Relaxed structures: WPt2Pd2

Superlattices of WPt2Pd2 and MoPt2Pd2 were built with (100) interfaces. Each has n planes of W and then n of Mo, and n was varied. Indices refer to the conventional cell of the ordered crystal (C2/m). On the tetragonal axes of the simpler crystal in which Pd and Pt aren't told apart, (100) is of the type {100}. Each stands free: its atoms and lattice relaxed, so the two kinds of layer share one in-plane lattice. The two pure crystals are given unstrained, in the same structure.

WPt2Pd2 (C2/m), relaxed in PBEsol (VASP):
{"group": "C2/m", "cell": {"a": 8.711, "b": 3.86, "c": 6.142, "beta": 134.43}, "sites": [["Pd", "4i", 0.2032, 0, 0.5995], ["Pt", "4i", 0.1012, 0.5, 0.8086], ["W", "2a", 0, 0, 0]]}

MoWPt4Pd4 (P2/m), 1 + 1 superlattice, relaxed in PBEsol (VASP):
{"group": "P2/m", "cell": {"a": 6.139, "b": 3.863, "c": 6.21, "beta": 90.36}, "sites": [["Mo", "1a", 0, 0, 0], ["Pd", "2m", 0.3974, 0, 0.7972], ["Pd", "2n", 0.1042, 0.5, 0.7031], ["Pt", "2m", 0.2074, 0, 0.3997], ["Pt", "2n", 0.2931, 0.5, 0.1021], ["W", "1h", 0.5, 0.5, 0.5]]}

MoWPt4Pd4 (P21/m), 2 + 2 superlattice, relaxed in PBEsol (VASP):
{"group": "P2_1/m", "cell": {"a": 6.14, "b": 3.861, "c": 12.423, "beta": 90.34}, "sites": [["Mo", "2e", 0.2498, 0.25, 0.3751], ["Pd", "2e", 0.1464, 0.75, 0.0235], ["Pd", "2e", 0.1467, 0.75, 0.5237], ["Pd", "2e", 0.3533, 0.75, 0.7263], ["Pd", "2e", 0.3536, 0.75, 0.2265], ["Pt", "2e", 0.0416, 0.25, 0.1756], ["Pt", "2e", 0.0442, 0.25, 0.6755], ["Pt", "2e", 0.4568, 0.25, 0.0747], ["Pt", "2e", 0.4575, 0.25, 0.5742], ["W", "2e", 0.2502, 0.25, 0.8749]]}

MoPt2Pd2 (C2/m), relaxed in PBEsol (VASP):
{"group": "C2/m", "cell": {"a": 8.71, "b": 3.86, "c": 6.143, "beta": 134.62}, "sites": [["Mo", "2a", 0, 0, 0], ["Pd", "4i", 0.2027, 0, 0.5995], ["Pt", "4i", 0.1012, 0.5, 0.808]]}
